Relaxed structures: Ga2Te5

A uniaxial stress strained Ga2Te5 along [100]. Positive strain is tensile. The atoms and the rest of the lattice relaxed, so that the only stress is the imposed one.

Ga2Te5 (I4/m), relaxed in LDA (our DFT code):
{"group": "I4/m", "cell": {"a": 7.786, "c": 6.739}, "sites": [["Ga", "4d", 0, 0.5, 0.25], ["Te", "2a", 0, 0, 0], ["Te", "8h", 0.169, 0.6962, 0.5]]}

Ga2Te5 (I4/m), relaxed in HSE12 (our DFT code):
{"group": "I4/m", "cell": {"a": 8.108, "c": 6.913}, "sites": [["Ga", "4d", 0, 0.5, 0.25], ["Te", "2a", 0, 0, 0], ["Te", "8h", 0.1729, 0.6755, 0.5]]}

Ga2Te5 (I4/m), +0.75% uniaxial strain along [100], relaxed in HSE06 (our DFT code):
{"group": "C2/m", "cell": {"a": 11.532, "b": 6.914, "c": 8.135, "beta": 134.79}, "sites": [["Ga", "4h", 0, 0.2502, 0.5], ["Te", "2a", 0, 0, 0], ["Te", "4i", 0.1739, 0.5, 0.8478], ["Te", "4i", 0.1739, 0, 0.5002]]}

Ga2Te5 (I4/m), +0.75% uniaxial strain along [100], relaxed in PBEsol (GPAW):
{"group": "C2/m", "cell": {"a": 11.121, "b": 6.797, "c": 7.844, "beta": 134.68}, "sites": [["Ga", "4h", 0, 0.2503, 0.5], ["Te", "2a", 0, 0, 0], ["Te", "4i", 0.1711, 0.5, 0.8651], ["Te", "4i", 0.1937, 0, 0.5224]]}

Ga2Te5 (I4/m), +0.75% uniaxial strain along [100], relaxed in r2SCAN (our DFT code):
{"group": "C2/m", "cell": {"a": 11.565, "b": 6.911, "c": 8.156, "beta": 134.78}, "sites": [["Ga", "4h", 0, 0.2502, 0.5], ["Te", "2a", 0, 0, 0], ["Te", "4i", 0.1722, 0.5, 0.8476], ["Te", "4i", 0.1754, 0, 0.5033]]}

Ga2Te5 (I4/m), +0.75% uniaxial strain along [100], relaxed in HSE12 (our DFT code):
{"group": "C2/m", "cell": {"a": 11.511, "b": 6.906, "c": 8.12, "beta": 134.79}, "sites": [["Ga", "4h", 0, 0.2502, 0.5], ["Te", "2a", 0, 0, 0], ["Te", "4i", 0.1736, 0, 0.5001], ["Te", "4i", 0.1736, 0.5, 0.8472]]}

Ga2Te5 (I4/m), +0.75% uniaxial strain along [100], relaxed in LDA (CP2K):
{"group": "C2/m", "cell": {"a": 11.124, "b": 6.793, "c": 7.846, "beta": 134.67}, "sites": [["Ga", "4h", 0, 0.2503, 0.5], ["Te", "2a", 0, 0, 0], ["Te", "4i", 0.168, 0.5, 0.8613], ["Te", "4i", 0.1928, 0, 0.5245]]}

Ga2Te5 (I4/m), +1.5% uniaxial strain along [100], relaxed in HSE06 (our DFT code):
{"group": "C2/m", "cell": {"a": 11.581, "b": 6.908, "c": 8.149, "beta": 134.61}, "sites": [["Ga", "4h", 0, 0.2503, 0.5], ["Te", "2a", 0, 0, 0], ["Te", "4i", 0.172, 0, 0.4977], ["Te", "4i", 0.1746, 0.5, 0.8466]]}

Ga2Te5 (I4/m), +1.5% uniaxial strain along [100], relaxed in PBEsol (GPAW):
{"group": "C2/m", "cell": {"a": 11.147, "b": 6.79, "c": 7.842, "beta": 134.39}, "sites": [["Ga", "4h", 0, 0.2505, 0.5], ["Te", "2a", 0, 0, 0], ["Te", "4i", 0.1715, 0.5, 0.8643], ["Te", "4i", 0.1922, 0, 0.5203]]}

Ga2Te5 (I4/m), +1.5% uniaxial strain along [100], relaxed in r2SCAN (our DFT code):
{"group": "C2/m", "cell": {"a": 11.608, "b": 6.903, "c": 8.165, "beta": 134.56}, "sites": [["Ga", "4h", 0, 0.2503, 0.5], ["Te", "2a", 0, 0, 0], ["Te", "4i", 0.1728, 0.5, 0.8466], ["Te", "4i", 0.1736, 0, 0.501]]}

Ga2Te5 (I4/m), +1.5% uniaxial strain along [100], relaxed in HSE12 (our DFT code):
{"group": "C2/m", "cell": {"a": 11.559, "b": 6.899, "c": 8.133, "beta": 134.59}, "sites": [["Ga", "4h", 0, 0.2503, 0.5], ["Te", "2a", 0, 0, 0], ["Te", "4i", 0.1717, 0, 0.4977], ["Te", "4i", 0.1744, 0.5, 0.8461]]}

Ga2Te5 (I4/m), +1.5% uniaxial strain along [100], relaxed in LDA (CP2K):
{"group": "C2/m", "cell": {"a": 11.148, "b": 6.785, "c": 7.842, "beta": 134.36}, "sites": [["Ga", "4h", 0, 0.2506, 0.5], ["Te", "2a", 0, 0, 0], ["Te", "4i", 0.1684, 0.5, 0.8606], ["Te", "4i", 0.1913, 0, 0.5224]]}

Ga2Te5 (I4/m), +2.25% uniaxial strain along [100], relaxed in HSE06 (our DFT code):
{"group": "C2/m", "cell": {"a": 11.632, "b": 6.9, "c": 8.166, "beta": 134.43}, "sites": [["Ga", "4h", 0, 0.2505, 0.5], ["Te", "2a", 0, 0, 0], ["Te", "4i", 0.17, 0, 0.4952], ["Te", "4i", 0.1754, 0.5, 0.8454]]}

Ga2Te5 (I4/m), +2.25% uniaxial strain along [100], relaxed in PBEsol (GPAW):
{"group": "C2/m", "cell": {"a": 11.176, "b": 6.783, "c": 7.842, "beta": 134.11}, "sites": [["Ga", "4h", 0, 0.2508, 0.5], ["Te", "2a", 0, 0, 0], ["Te", "4i", 0.172, 0.5, 0.8635], ["Te", "4i", 0.1907, 0, 0.5182]]}

Ga2Te5 (I4/m), +2.25% uniaxial strain along [100], relaxed in r2SCAN (our DFT code):
{"group": "C2/m", "cell": {"a": 11.653, "b": 6.895, "c": 8.175, "beta": 134.36}, "sites": [["Ga", "4h", 0, 0.2505, 0.5], ["Te", "2a", 0, 0, 0], ["Te", "4i", 0.1719, 0, 0.4988], ["Te", "4i", 0.1735, 0.5, 0.8456]]}

Ga2Te5 (I4/m), +2.25% uniaxial strain along [100], relaxed in LDA (our DFT code):
{"group": "C2/m", "cell": {"a": 11.075, "b": 6.717, "c": 7.771, "beta": 134.05}, "sites": [["Ga", "4h", 0, 0.2509, 0.5], ["Te", "2a", 0, 0, 0], ["Te", "4i", 0.17, 0.5, 0.863], ["Te", "4i", 0.1919, 0, 0.5211]]}

Ga2Te5 (I4/m), +2.25% uniaxial strain along [100], relaxed in HSE12 (our DFT code):
{"group": "C2/m", "cell": {"a": 11.609, "b": 6.891, "c": 8.149, "beta": 134.42}, "sites": [["Ga", "4h", 0, 0.2505, 0.5], ["Te", "2a", 0, 0, 0], ["Te", "4i", 0.1697, 0, 0.4952], ["Te", "4i", 0.1751, 0.5, 0.8448]]}

Ga2Te5 (I4/m), +2.25% uniaxial strain along [100], other dimensions held, relaxed in HSE06 (our DFT code):
{"group": "C2/m", "cell": {"a": 11.618, "b": 6.922, "c": 8.123, "beta": 134.36}, "sites": [["Ga", "4h", 0, 0.2505, 0.5], ["Te", "2a", 0, 0, 0], ["Te", "4i", 0.1709, 0, 0.8445], ["Te", "4i", 0.1755, 0.5, 0.5047]]}

Ga2Te5 (I4/m), +2.25% uniaxial strain along [100], other dimensions held, relaxed in PBEsol (GPAW):
{"group": "C2/m", "cell": {"a": 11.224, "b": 6.804, "c": 7.848, "beta": 134.36}, "sites": [["Ga", "4h", 0, 0.2504, 0.5], ["Te", "2a", 0, 0, 0], ["Te", "4i", 0.173, 0.5, 0.4823], ["Te", "4i", 0.1904, 0, 0.8615]]}

Ga2Te5 (I4/m), +2.25% uniaxial strain along [100], other dimensions held, relaxed in r2SCAN (our DFT code):
{"group": "C2/m", "cell": {"a": 11.654, "b": 6.919, "c": 8.149, "beta": 134.36}, "sites": [["Ga", "4h", 0, 0.2504, 0.5], ["Te", "2a", 0, 0, 0], ["Te", "4i", 0.1723, 0, 0.8444], ["Te", "4i", 0.1737, 0.5, 0.5013]]}

Ga2Te5 (I4/m), +2.25% uniaxial strain along [100], other dimensions held, relaxed in HSE12 (our DFT code):
{"group": "C2/m", "cell": {"a": 11.598, "b": 6.913, "c": 8.109, "beta": 134.36}, "sites": [["Ga", "4h", 0, 0.2505, 0.5], ["Te", "2a", 0, 0, 0], ["Te", "4i", 0.1706, 0, 0.844], ["Te", "4i", 0.1753, 0.5, 0.5048]]}

Ga2Te5 (I4/m), +2.25% uniaxial strain along [100], other dimensions held, relaxed in LDA (CP2K):
{"group": "C2/m", "cell": {"a": 11.231, "b": 6.8, "c": 7.853, "beta": 134.36}, "sites": [["Ga", "4h", 0, 0.2504, 0.5], ["Te", "2a", 0, 0, 0], ["Te", "4i", 0.17, 0.5, 0.48], ["Te", "4i", 0.1894, 0, 0.8577]]}
